Crystal record: MgZn3Ge4Te12 (Pm)

MgZn3Ge4Te12 was built from MgGeTe3 (Pm; itself made from Sb2Se3 by substitution) by replacing 75% of the Mg by Zn in an ordered pattern.

VASP relaxed the cell in PBEsol, with PBE PAW potentials (Mg, Zn, Ge_d, Te), a 500 eV cutoff, Gaussian smearing of 0.02 eV. A copy was also relaxed with the machine-learned potential PET-OMAD-S.

Computing times, on virtual CPUs of a shared server
Method | k-points | One run
PBEsol (VASP) | 2×5×2 | 3 min on 6 CPUs
HSE06 (VASP) | 1×3×1 | 6 min on 2 CPUs
PET-OMAD-S | n/a | under 1 s on 1 CPU
One run is the wall time to compute the 20-atom cell from scratch, at fixed geometry with those k-points, plus any analysis of its bands, orbitals and charges, which differs between methods.

A machine-learned potential finds that this structure, once disturbed, distorts and gains at least 6 meV per atom.

The crystal is monoclinic (Pm). Its primitive cell in extended XYZ format, in Å:
20
Lattice="0 9.756 -0.0152 4.1939 0 0 0 0.19 -13.7081" pbc="T T T"
Zn 0 0.651 -1.538
Zn 0 6.595 -13.701
Zn 2.097 1.543 -6.978
Mg 0 8.412 -6.813
Ge 2.097 9.578 -11.753
Ge 2.097 5.213 -4.962
Ge 0 4.791 -8.85
Ge 2.097 3.21 -0.333
Te 0 1.82 -12.822
Te 2.097 8.052 -0.441
Te 2.097 6.595 -7.333
Te 0 3.231 -6.555
Te 2.097 1.522 -2.896
Te 0 8.087 -10.496
Te 0 6.72 -3.768
Te 2.097 3.364 -10.131
Te 0 0.654 -8.771
Te 2.097 9.405 -5.098
Te 2.097 5.426 -12.08
Te 0 4.593 -1.913

Mg has 5 Te at 2.81 to 2.88 Å.

At 0 K, PET-OMAD-S finds it unstable, with imaginary vibration at the zone centre (down to 29i cm⁻¹).

Method | Formation energy (eV/atom) | Volume per atom (Å³)
PBEsol | −0.100 | 28.04
PET-OMAD-S | −0.119 | 28.01

It has no band gap in PBEsol.